Relaxed structures: AuAg

Films of AuAg were cut with (001), (100) or (110) faces. Each has the bulk's composition, and bare surfaces. Indices refer to the conventional cell of the ordered crystal (Pmma). On the hexagonal axes of the simpler crystal in which Ag and Au aren't told apart, (001) is of the type {10-10}, (100) is of the type {0001} and (110) is of the type {11-22}. The in-plane lattice was held at the bulk's, and all atoms relaxed.

AuAg (Pmma), relaxed in r2SCAN+SOC (our DFT code):
{"group": "Pmma", "cell": {"a": 4.813, "b": 2.844, "c": 5.056}, "sites": [["Ag", "2e", 0.25, 0, 0.8374], ["Au", "2f", 0.25, 0.5, 0.3363]]}

AuAg (Pmma), relaxed in AM05 (SIESTA):
{"group": "Pmma", "cell": {"a": 4.779, "b": 2.853, "c": 5.017}, "sites": [["Ag", "2e", 0.25, 0, 0.8359], ["Au", "2f", 0.25, 0.5, 0.3348]]}

The (001) surface of AuAg (Pmma), 10.0 Å film, relaxed in r2SCAN (our DFT code):
8
Lattice="4.8258 0 0 0 2.8539 0 0 0 21.3309" pbc="T T F"
Au 3.619 1.427 6.581
Ag 1.206 0 7.203
Ag 3.619 0 9.029
Au 1.206 1.427 9.789
Au 3.619 1.427 11.542
Ag 1.206 0 12.302
Ag 3.619 0 14.128
Au 1.206 1.427 14.75

The (001) surface of AuAg (Pmma), 10.0 Å film, relaxed in PBEsol (our DFT code):
8
Lattice="4.7614 0 0 0 2.8274 0 0 0 21.3309" pbc="T T F"
Au 3.571 1.414 6.635
Ag 1.19 0 7.254
Ag 3.571 0 9.051
Au 1.19 1.414 9.803
Au 3.571 1.414 11.528
Ag 1.19 0 12.28
Ag 3.571 0 14.077
Au 1.19 1.414 14.695

The (001) surface of AuAg (Pmma), 10.0 Å film, relaxed in r2SCAN+SOC (our DFT code):
8
Lattice="4.8133 0 0 0 2.8438 0 0 0 21.3309" pbc="T T F"
Au 3.61 1.422 6.586
Ag 1.203 0 7.205
Ag 3.61 0 9.029
Au 1.203 1.422 9.796
Au 3.61 1.422 11.535
Ag 1.203 0 12.302
Ag 3.61 0 14.126
Au 1.203 1.422 14.745

The (001) surface of AuAg (Pmma), 10.0 Å film, relaxed in AM05 (SIESTA):
8
Lattice="4.7785 0 0 0 2.8524 0 0 0 21.3309" pbc="T T F"
Au 3.584 1.426 6.588
Ag 1.195 0 7.261
Ag 3.584 0 9.023
Au 1.195 1.426 9.812
Au 3.584 1.426 11.519
Ag 1.195 0 12.308
Ag 3.584 0 14.07
Au 1.195 1.426 14.743

The (100) surface of AuAg (Pmma), 11.9 Å film, relaxed in r2SCAN (our DFT code):
10
Lattice="2.8539 0 0 0 5.0598 0 0 0 22.4931" pbc="T T F"
Au 1.427 1.668 6.426
Ag 0 4.209 6.432
Ag 0 0.837 8.843
Au 1.427 3.381 8.858
Au 1.427 1.716 11.247
Ag 0 4.26 11.247
Au 1.427 3.381 13.636
Ag 0 0.837 13.65
Au 1.427 1.668 16.067
Ag 0 4.209 16.062

The (100) surface of AuAg (Pmma), 11.9 Å film, relaxed in PBEsol (our DFT code):
10
Lattice="2.8274 0 0 0 4.9972 0 0 0 22.4931" pbc="T T F"
Au 1.414 1.655 6.489
Ag 0 4.163 6.487
Ag 0 0.82 8.871
Au 1.414 3.33 8.88
Au 1.414 1.699 11.247
Ag 0 4.205 11.247
Ag 0 0.82 13.622
Au 1.414 3.33 13.613
Au 1.414 1.655 16.004
Ag 0 4.163 16.006

The (100) surface of AuAg (Pmma), 11.9 Å film, relaxed in r2SCAN+SOC (our DFT code):
10
Lattice="2.8438 0 0 0 5.0555 0 0 0 22.4931" pbc="T T F"
Au 1.422 1.674 6.442
Ag 0 4.212 6.435
Ag 0 0.828 8.849
Au 1.422 3.368 8.859
Au 1.422 1.72 11.247
Ag 0 4.257 11.247
Ag 0 0.828 13.644
Au 1.422 3.368 13.634
Au 1.422 1.674 16.051
Ag 0 4.212 16.058

The (100) surface of AuAg (Pmma), 11.9 Å film, relaxed in AM05 (SIESTA):
10
Lattice="2.8524 0 0 0 5.0184 0 0 0 22.4931" pbc="T T F"
Au 1.426 1.662 6.47
Ag 0 4.178 6.467
Ag 0 0.828 8.86
Au 1.426 3.348 8.873
Au 1.426 1.7 11.247
Ag 0 4.219 11.247
Ag 0 0.828 13.633
Au 1.426 3.348 13.621
Au 1.426 1.662 16.023
Ag 0 4.178 16.026

The (110) surface of AuAg (Pmma), 12.2 Å film, relaxed in r2SCAN (our DFT code):
20
Lattice="5.6064 0 0 0 5.0598 0 0 0 23.9674" pbc="T T F"
Ag 4.513 4.165 6.526
Au 1.688 3.425 6.604
Ag 2.513 0.887 7.55
Au 5.309 1.652 7.601
Au 3.252 3.361 8.929
Ag 0.429 4.269 8.939
Ag 3.971 0.842 10.101
Au 1.195 1.698 10.151
Au 4.722 3.372 11.355
Ag 1.935 4.231 11.376
Ag 5.456 0.829 12.591
Au 2.668 1.688 12.612
Au 0.589 3.362 13.816
Ag 3.419 4.218 13.867
Ag 1.355 0.791 15.028
Au 4.138 1.698 15.039
Au 2.082 3.408 16.366
Ag 4.877 4.173 16.417
Ag 2.877 0.895 17.441
Au 0.096 1.635 17.363

The (110) surface of AuAg (Pmma), 12.2 Å film, relaxed in PBEsol (our DFT code):
20
Lattice="5.5376 0 0 0 4.9972 0 0 0 23.9674" pbc="T T F"
Ag 4.463 4.115 6.578
Au 1.673 3.372 6.651
Ag 2.481 0.867 7.614
Au 5.244 1.635 7.658
Au 3.215 3.316 8.955
Ag 0.425 4.209 8.965
Ag 3.925 0.829 10.129
Au 1.176 1.677 10.163
Au 4.667 3.326 11.367
Ag 1.909 4.178 11.379
Ag 5.391 0.819 12.588
Au 2.633 1.671 12.601
Au 0.586 3.32 13.804
Ag 3.375 4.169 13.839
Ag 1.337 0.789 15.002
Au 4.084 1.681 15.012
Au 2.056 3.363 16.309
Ag 4.818 4.131 16.353
Au 0.089 1.625 17.317
Ag 2.837 0.882 17.39

The (110) surface of AuAg (Pmma), 12.2 Å film, relaxed in r2SCAN+SOC (our DFT code):
20
Lattice="5.5905 0 0 0 5.0555 0 0 0 23.9674" pbc="T T F"
Ag 4.517 4.167 6.538
Au 1.697 3.412 6.632
Ag 2.517 0.881 7.555
Au 5.308 1.664 7.628
Au 3.257 3.349 8.935
Ag 0.438 4.276 8.951
Ag 3.961 0.835 10.106
Au 1.198 1.707 10.16
Au 4.711 3.359 11.356
Ag 1.933 4.234 11.38
Ag 5.437 0.821 12.588
Au 2.659 1.696 12.611
Au 0.581 3.348 13.807
Ag 3.408 4.22 13.862
Ag 1.341 0.78 15.016
Au 4.112 1.706 15.032
Au 2.061 3.392 16.339
Ag 4.853 4.175 16.413
Au 0.082 1.643 17.335
Ag 2.852 0.888 17.43

The (110) surface of AuAg (Pmma), 12.2 Å film, relaxed in AM05 (SIESTA):
20
Lattice="5.5651 0 0 0 5.0184 0 0 0 23.9674" pbc="T T F"
Ag 4.472 4.13 6.516
Au 1.673 3.401 6.589
Ag 2.49 0.883 7.594
Au 5.266 1.636 7.636
Au 3.226 3.344 8.931
Ag 0.422 4.212 8.937
Ag 3.945 0.837 10.118
Au 1.182 1.68 10.147
Au 4.688 3.343 11.363
Ag 1.915 4.192 11.374
Ag 5.421 0.826 12.593
Au 2.648 1.675 12.604
Au 0.589 3.338 13.821
Ag 3.391 4.181 13.849
Ag 1.349 0.806 15.03
Au 4.111 1.675 15.037
Au 2.07 3.382 16.332
Ag 4.846 4.136 16.373
Au 0.098 1.618 17.378
Ag 2.864 0.888 17.451
